Relaxed structures: ZrTi2Se6

One point defect at a time was put into a sheet of ZrTi2Se6: Ti vacancy; Se vacancy (next to 1 Ti and 2 Zr). The perfect cell has 27 atoms. Its lattice was held, and the atoms relaxed.

A sheet of ZrTi2Se6, relaxed in r2SCAN:
27
Lattice="8.2727 7.1791 0 -10.3476 3.5924 0 0 0 16.2129" pbc="T T F"
Se 0.791 2.014 6.542
Se 0.099 5.605 6.542
Se -0.593 9.195 6.542
Se -2.851 3.175 6.565
Se -6.22 4.387 6.626
Se 3.436 4.386 6.626
Se -3.542 6.765 6.565
Se 6.114 6.763 6.565
Se 2.744 7.976 6.626
Zr 0 0 8.106
Ti -6.858 2.403 8.135
Zr -0.692 3.59 8.106
Ti -4.181 4.78 8.078
Ti 5.475 4.778 8.078
Ti -7.549 5.993 8.135
Ti 2.107 5.991 8.135
Zr -1.383 7.181 8.106
Ti 4.783 8.369 8.078
Se -4.819 2.795 9.587
Se -8.188 4.008 9.648
Se 1.468 4.006 9.648
Se -5.511 6.386 9.587
Se 4.145 6.384 9.587
Se 0.776 7.597 9.648
Se -1.482 1.576 9.671
Se -2.174 5.167 9.671
Se -2.865 8.757 9.671

A neutral Ti vacancy in a sheet of ZrTi2Se6, 27-atom cell, relaxed in r2SCAN:
26
Lattice="8.2727 7.1791 0 -10.3476 3.5924 0 0 0 16.2129" pbc="T T F"
Se -2.756 3.11 6.549
Se 6.178 6.858 6.549
Se 0.569 1.971 6.553
Se 0.177 5.621 6.637
Se -3.454 6.782 6.582
Se -0.514 9.208 6.637
Se -6.1 4.4 6.656
Se 3.552 4.418 6.656
Se 2.797 7.986 6.714
Ti -3.931 4.63 7.926
Ti 5.651 5.011 7.926
Zr -0.558 3.555 8.228
Zr -10.236 3.675 8.228
Se -6.735 6.15 8.175
Zr -1.38 7.182 8.176
Ti 4.69 8.351 8.224
Ti 2.036 5.98 8.301
Ti 1.345 9.566 8.301
Se -4.734 2.876 9.624
Se 4.254 6.341 9.624
Se -2.226 5.174 9.699
Se -2.911 8.731 9.699
Se -1.401 1.592 9.777
Se -8.095 3.9 9.767
Se 1.514 4.141 9.767
Se 0.77 7.596 9.765

A neutral Ti vacancy in a sheet of ZrTi2Se6, 27-atom cell, relaxed in PBEsol:
26
Lattice="8.0673 6.9948 0 -10.0884 3.4976 0 0 0 16.2129" pbc="T T F"
Se 0.559 1.921 6.534
Se -2.684 3.028 6.545
Se 6.027 6.684 6.545
Se -5.958 4.248 6.632
Se 3.44 4.335 6.632
Se 0.161 5.487 6.607
Se -3.391 6.601 6.585
Se -0.507 8.955 6.607
Se 2.757 7.786 6.655
Ti -3.874 4.51 7.957
Ti 5.472 4.866 7.957
Zr -0.562 3.471 8.228
Zr -9.994 3.564 8.228
Ti 2.004 5.863 8.24
Se -6.67 5.97 8.23
Zr -1.364 6.992 8.203
Ti 4.601 8.141 8.229
Ti 1.343 9.291 8.24
Se -4.608 2.79 9.661
Se -7.82 3.873 9.726
Se 1.572 3.992 9.726
Se 4.151 6.19 9.661
Se -1.343 1.555 9.824
Se -2.169 5.026 9.75
Se 0.759 7.401 9.783
Se -2.842 8.518 9.75

A neutral Se vacancy (next to 1 Ti and 2 Zr) in a sheet of ZrTi2Se6, 27-atom cell, relaxed in r2SCAN:
26
Lattice="8.2727 7.1791 0 -10.3476 3.5924 0 0 0 16.2129" pbc="T T F"
Se 0.076 5.459 6.525
Se -3.55 6.764 6.492
Se -0.668 9.322 6.525
Se -2.781 3.155 6.576
Se 3.415 4.315 6.615
Se -6.265 4.445 6.615
Se 6.171 6.807 6.576
Se 2.743 7.976 6.591
Zr -1.339 7.19 7.922
Ti -4.179 4.762 7.994
Ti 5.47 4.796 7.994
Ti -6.841 2.402 8.114
Ti 2.121 5.998 8.114
Ti 4.74 8.36 8.095
Zr -0.869 3.726 8.309
Ti -7.254 6.05 8.309
Zr -2.189 10.579 8.309
Se -4.84 2.804 9.585
Se 1.461 3.933 9.565
Se -8.222 4.074 9.565
Se 4.129 6.368 9.585
Se 0.749 7.592 9.586
Se -1.476 1.578 9.699
Se -2.214 5.283 9.717
Se -5.366 6.414 9.678
Se -2.859 8.635 9.717

A neutral Se vacancy (next to 1 Ti and 2 Zr) in a sheet of ZrTi2Se6, 27-atom cell, relaxed in PBEsol:
26
Lattice="8.0673 6.9948 0 -10.0884 3.4976 0 0 0 16.2129" pbc="T T F"
Se -3.468 6.586 6.45
Se -2.711 3.07 6.546
Se 0.09 5.301 6.489
Se 6.017 6.635 6.546
Se -0.642 9.102 6.489
Se 3.317 4.188 6.596
Se -6.126 4.339 6.596
Se 2.674 7.77 6.574
Zr -1.309 7.002 7.91
Ti -4.07 4.633 7.983
Ti 5.336 4.679 7.983
Ti -6.674 2.333 8.115
Ti 2.064 5.847 8.115
Ti 4.639 8.148 8.112
Zr -0.817 3.608 8.29
Ti -7.108 5.885 8.319
Zr -2.113 10.337 8.29
Se -4.715 2.74 9.613
Se 1.43 3.85 9.632
Se -8.005 3.951 9.632
Se 4.034 6.197 9.613
Se 0.726 7.394 9.614
Se -1.456 1.533 9.747
Se -2.163 5.145 9.716
Se -5.225 6.248 9.686
Se -2.792 8.41 9.716
